Relaxed structures: WMoTe4

A uniaxial stress strained WMoTe4 along [100]. Positive strain is tensile. Indices refer to the conventional cell of the ordered crystal (P21/m). The atoms and the rest of the lattice relaxed, so that the only stress is the imposed one.

WMoTe4 (P21/m), +1.2% uniaxial strain along [100], relaxed in PBE+D3(BJ) (GPAW):
{"group": "P2_1/m", "cell": {"a": 6.373, "b": 3.459, "c": 13.302, "beta": 94.7}, "sites": [["Mo", "2e", 0.3186, 0.75, 0.506], ["Te", "2e", 0.0507, 0.25, 0.3934], ["Te", "2e", 0.0998, 0.75, 0.1571], ["Te", "2e", 0.4089, 0.75, 0.893], ["Te", "2e", 0.4467, 0.25, 0.6537], ["W", "2e", 0.1799, 0.25, 0.0084]]}

WMoTe4 (P21/m), +2.4% uniaxial strain along [100], relaxed in PBE+D3(BJ) (GPAW):
{"group": "P2_1/m", "cell": {"a": 6.448, "b": 3.446, "c": 13.26, "beta": 95.13}, "sites": [["Mo", "2e", 0.3174, 0.75, 0.5055], ["Te", "2e", 0.048, 0.25, 0.3933], ["Te", "2e", 0.101, 0.75, 0.1571], ["Te", "2e", 0.4084, 0.75, 0.893], ["Te", "2e", 0.4494, 0.25, 0.6535], ["W", "2e", 0.1805, 0.25, 0.0081]]}

WMoTe4 (P21/m), +3.6% uniaxial strain along [100], relaxed in PBE+D3(BJ) (GPAW):
{"group": "P2_1/m", "cell": {"a": 6.524, "b": 3.432, "c": 13.219, "beta": 95.33}, "sites": [["Mo", "2e", 0.3161, 0.75, 0.505], ["Te", "2e", 0.0463, 0.25, 0.3935], ["Te", "2e", 0.1011, 0.75, 0.157], ["Te", "2e", 0.4087, 0.75, 0.8931], ["Te", "2e", 0.4511, 0.25, 0.6533], ["W", "2e", 0.1811, 0.25, 0.0077]]}

WMoTe4 (P21/m), +3.6% uniaxial strain along [100], other dimensions held, relaxed in PBE+D3(BJ) (GPAW):
{"group": "P2_1/m", "cell": {"a": 6.524, "b": 3.472, "c": 13.355, "beta": 94.36}, "sites": [["Mo", "2e", 0.3169, 0.75, 0.5056], ["Te", "2e", 0.0519, 0.25, 0.3951], ["Te", "2e", 0.0978, 0.75, 0.1551], ["Te", "2e", 0.4115, 0.75, 0.8946], ["Te", "2e", 0.4465, 0.25, 0.6517], ["W", "2e", 0.1799, 0.25, 0.0076]]}
